Relaxed structures: Mn2AgAl3

A uniaxial stress strained Mn2AgAl3 along [001]. Positive strain is tensile. Indices refer to the conventional cell of the ordered crystal (P4/mmm). The atoms and the rest of the lattice relaxed, so that the only stress is the imposed one.

Mn2AgAl3 (P4/mmm), spin-polarized, relaxed in PBEsol (VASP):
{"group": "P4/mmm", "cell": {"a": 2.775, "c": 10.697}, "sites": [["Ag", "1a", 0, 0, 0], ["Al", "1d", 0.5, 0.5, 0.5], ["Al", "2h", 0.5, 0.5, 0.1938], ["Mn", "2g", 0, 0, 0.3453]]}

Mn2AgAl3 (P4/mmm), spin-polarized, relaxed in WC (GPAW):
{"group": "P4/mmm", "cell": {"a": 2.778, "c": 10.741}, "sites": [["Ag", "1a", 0, 0, 0], ["Al", "1d", 0.5, 0.5, 0.5], ["Al", "2h", 0.5, 0.5, 0.1942], ["Mn", "2g", 0, 0, 0.3455]]}

Mn2AgAl3 (P4/mmm), -1.5% uniaxial strain along [001], spin-polarized, relaxed in PBEsol (VASP):
{"group": "P4/mmm", "cell": {"a": 2.79, "c": 10.534}, "sites": [["Ag", "1a", 0, 0, 0], ["Al", "1d", 0.5, 0.5, 0.5], ["Al", "2h", 0.5, 0.5, 0.1939], ["Mn", "2g", 0, 0, 0.3451]]}

Mn2AgAl3 (P4/mmm), -3% uniaxial strain along [001], spin-polarized, relaxed in PBEsol (VASP):
{"group": "P4/mmm", "cell": {"a": 2.804, "c": 10.374}, "sites": [["Ag", "1a", 0, 0, 0], ["Al", "1d", 0.5, 0.5, 0.5], ["Al", "2h", 0.5, 0.5, 0.1941], ["Mn", "2g", 0, 0, 0.3451]]}

Mn2AgAl3 (P4/mmm), -4.5% uniaxial strain along [001], spin-polarized, relaxed in PBEsol (VASP):
{"group": "P4/mmm", "cell": {"a": 2.82, "c": 10.213}, "sites": [["Ag", "1a", 0, 0, 0], ["Al", "1d", 0.5, 0.5, 0.5], ["Al", "2h", 0.5, 0.5, 0.1947], ["Mn", "2g", 0, 0, 0.3455]]}

Mn2AgAl3 (P4/mmm), -4.5% uniaxial strain along [001], spin-polarized, relaxed in WC (GPAW):
{"group": "P4/mmm", "cell": {"a": 2.825, "c": 10.254}, "sites": [["Ag", "1a", 0, 0, 0], ["Al", "1d", 0.5, 0.5, 0.5], ["Al", "2h", 0.5, 0.5, 0.195], ["Mn", "2g", 0, 0, 0.3457]]}

Mn2AgAl3 (P4/mmm), -4.5% uniaxial strain along [001], other dimensions held, spin-polarized, relaxed in PBEsol (VASP):
{"group": "P4/mmm", "cell": {"a": 2.775, "c": 10.213}, "sites": [["Ag", "1a", 0, 0, 0], ["Al", "1d", 0.5, 0.5, 0.5], ["Al", "2h", 0.5, 0.5, 0.1939], ["Mn", "2g", 0, 0, 0.3452]]}
